Computed properties of Ti2Br3ClI2 (Pm)

Ti2Br3ClI2 was modelled from TiBr2I (Cmcm) by replacing 25% of the Br by Cl in an ordered pattern.

How was it computed?
We optimised the atoms and lattice with plane-wave rev-vdW-DF2 in VASP, keeping the symmetry. We then ran r2SCAN+D3(BJ) (VASP) on the result.

Computing times, on virtual CPUs of a shared Intel Xeon server
Method | k-points | One run
rev-vdW-DF2 (VASP) | 6×6×6 | not given
r2SCAN+D3(BJ) (VASP) | 6×6×6 | not given
PBEsol+DMFT (w2dynamics) | 6×6×6 | 13 min on 8 CPUs
One run is the wall time to compute the 8-atom cell from scratch, at fixed geometry with those k-points, plus any analysis of its bands, orbitals and charges, which differs between methods. DMFT's k-points and times are for primitive cells, which can have fewer atoms, and one run covers its bands and all the iterations of its loop.

Spin-orbit coupling is left out of the properties listed below, though the crystal holds I. The formation energy's elemental references include the Br2 molecule and the I2 molecule. The density of states is a broadened average over interpolated bands, and can be 20% or more from the value at the Fermi level itself.

What does the calculation predict?
Property | rev-vdW-DF2 | r2SCAN+D3(BJ)
Band gap (eV) | 0.00 | 0.18
Formation energy (eV/atom) | −1.436 | n/a
Volume per atom (Å³) | 29.93 | n/a
Density of states within 0.4 eV of E_F (states/eV per atom) | 0.94 | n/a

It has no band gap in rev-vdW-DF2, and the states at the Fermi level are mainly Ti d. Dynamical mean-field theory (PBEsol+DMFT in w2dynamics; U = 4.6 eV and J = 0.57 eV on Ti d; a static U of 3 eV on Br p and 4 eV on Cl p and 3 eV on I p) describes the paramagnet at 600 K. Such results depend on U and J, and some true Mott insulators stay metals. The paramagnet is a Fermi liquid. It has a mass enhancement of 1.7 and no large unscreened d moment.

Where are the atoms?
data_Ti2Br3ClI2
_symmetry_space_group_name_H-M 'Pm'
_symmetry_Int_Tables_number 6
_cell_length_a 6.592
_cell_length_b 6.02
_cell_length_c 6.737
_cell_angle_alpha 90
_cell_angle_beta 116.4
_cell_angle_gamma 90
loop_
_atom_site_label
_atom_site_fract_x
_atom_site_fract_y
_atom_site_fract_z
Ti1 0.0004 0.2335 0.0017
Cl1 0.7115 0 0.0131
Br1 0.3002 0.5 0.9862
Br2 0.9697 0.5 0.2907
Br3 0.0139 0 0.6935
I1 0.3379 0 0.3345
I2 0.6661 0.5 0.6784